Relaxed structures: HfTiSi4

A uniaxial stress strained HfTiSi4 along [100]. Positive strain is tensile. Indices refer to the conventional cell of the ordered crystal (Amm2). The atoms and the rest of the lattice relaxed, so that the only stress is the imposed one.

HfTiSi4 (Amm2), -1.5% uniaxial strain along [100], relaxed in PBEsol (GPAW):
{"group": "Amm2", "cell": {"a": 3.549, "b": 3.609, "c": 13.967}, "sites": [["Hf", "2a", 0, 0, 0.8945], ["Si", "2a", 0, 0, 0.2444], ["Si", "2a", 0, 0, 0.5652], ["Si", "2b", 0.5, 0, 0.4502], ["Si", "2b", 0.5, 0, 0.7435], ["Ti", "2b", 0.5, 0, 0.1023]]}

HfTiSi4 (Amm2), -0.75% uniaxial strain along [100], relaxed in PBEsol (GPAW):
{"group": "Amm2", "cell": {"a": 3.576, "b": 3.599, "c": 13.94}, "sites": [["Hf", "2a", 0, 0, 0.8946], ["Si", "2a", 0, 0, 0.2442], ["Si", "2a", 0, 0, 0.5649], ["Si", "2b", 0.5, 0, 0.4502], ["Si", "2b", 0.5, 0, 0.7438], ["Ti", "2b", 0.5, 0, 0.1022]]}

HfTiSi4 (Amm2), +0.75% uniaxial strain along [100], relaxed in PBEsol (GPAW):
{"group": "Amm2", "cell": {"a": 3.63, "b": 3.581, "c": 13.89}, "sites": [["Hf", "2a", 0, 0, 0.1051], ["Si", "2a", 0, 0, 0.4355], ["Si", "2a", 0, 0, 0.7562], ["Si", "2b", 0.5, 0, 0.2556], ["Si", "2b", 0.5, 0, 0.5499], ["Ti", "2b", 0.5, 0, 0.8978]]}

HfTiSi4 (Amm2), +1.5% uniaxial strain along [100], relaxed in PBEsol (GPAW):
{"group": "Amm2", "cell": {"a": 3.657, "b": 3.573, "c": 13.865}, "sites": [["Hf", "2a", 0, 0, 0.105], ["Si", "2a", 0, 0, 0.4357], ["Si", "2a", 0, 0, 0.7564], ["Si", "2b", 0.5, 0, 0.2553], ["Si", "2b", 0.5, 0, 0.5499], ["Ti", "2b", 0.5, 0, 0.8978]]}

HfTiSi4 (Amm2), +1.5% uniaxial strain along [100], other dimensions held, relaxed in PBEsol (GPAW):
{"group": "Amm2", "cell": {"a": 3.657, "b": 3.589, "c": 13.914}, "sites": [["Hf", "2a", 0, 0, 0.1051], ["Si", "2a", 0, 0, 0.4358], ["Si", "2a", 0, 0, 0.7562], ["Si", "2b", 0.5, 0, 0.2554], ["Si", "2b", 0.5, 0, 0.5499], ["Ti", "2b", 0.5, 0, 0.8977]]}
